Computed properties of Sn5Ge7 (C2)

The starting structure is that of Ge (P4_32_12), with 5/12 of the Ge replaced by Sn in one ordered arrangement.

r2SCAN: meta-GGA DFT (VASP), gave the structure
HSE06: hybrid DFT (VASP), at the r2SCAN geometry
PBEsol: plane-wave DFT (VASP), relaxed for itself
MACE-MPA-0: machine-learned potential, relaxed for itself

Computing times, on virtual CPUs of a shared Intel Xeon server
Method | k-points | One run
r2SCAN (VASP) | 4×4×3 | not given
r2SCAN (GPAW) | 4×4×3 | 11 min on 8 CPUs
PBEsol (VASP) | 4×4×3 | not given
r2SCAN+rVV10 (VASP) | 4×4×3 | not given
HSE06 (VASP) | 2×2×2 | not given
MACE-MPA-0 | n/a | under 1 s on 1 CPU
One run is the wall time to compute the 12-atom cell from scratch, at fixed geometry with those k-points, plus any analysis of its bands, orbitals and charges, which differs between methods.

Band gap (eV): r2SCAN gives 0.11, HSE06 gives 0.32, PBEsol gives 0.00
Formation energy (eV/atom): r2SCAN gives 0.178, PBEsol gives 0.107, MACE-MPA-0 gives 0.162
Volume per atom (Å³): r2SCAN gives 25.06, PBEsol gives 24.22, MACE-MPA-0 gives 25.75
Bulk modulus (GPa): MACE-MPA-0 gives 39

The tight-binding model GFN1-xTB has no result, as it relaxes the crystal to another structure.

At 0 K, MACE-MPA-0 finds no imaginary vibration in a supercell of 48 atoms. In r2SCAN it is unstable against its elements.

The crystal is monoclinic, C2 (No. 5), with a = 8.897 Å, b = 8.964 Å, c = 7.541 Å, β = 90.3°. Its sites are Ge 4c (0.090, 0.495, 0.261), 2b (0, 0.925, 1/2), 4c (0.089, 0.273, 0.732), 4c (0.222, 0.097, 0.517); Sn 2a (0, 0.100, 0), 4c (0.244, 0.899, 0.011), 4c (0.398, 0.224, 0.263).